Relaxed structures: CoNiSi4

One point defect at a time was put into CoNiSi4: Si vacancy (4-fold site); Ni interstitial. The perfect cell has 24 atoms. Its lattice was held, and the atoms relaxed.

A neutral Si vacancy (4-fold site) in CoNiSi4 (R-3m), 24-atom cell, relaxed in PBEsol (VASP):
{"group": "R3m", "cell": {"a": 7.538, "c": 18.506}, "sites": [["Co", "3a", 0, 0, 0.4963], ["Co", "9b", 0.0001, 0.5001, 0.5005], ["Ni", "3a", 0, 0, 0.0013], ["Ni", "9b", 0.0011, 0.5005, 0.9999], ["Si", "3a", 0, 0, 0.1277], ["Si", "3a", 0, 0, 0.3759], ["Si", "3a", 0, 0, 0.8739], ["Si", "9b", 0.0008, 0.5004, 0.6234], ["Si", "9b", 0.0039, 0.5019, 0.3765], ["Si", "9b", 0.168, 0.336, 0.4598], ["Si", "9b", 0.1689, 0.3378, 0.2073]]}
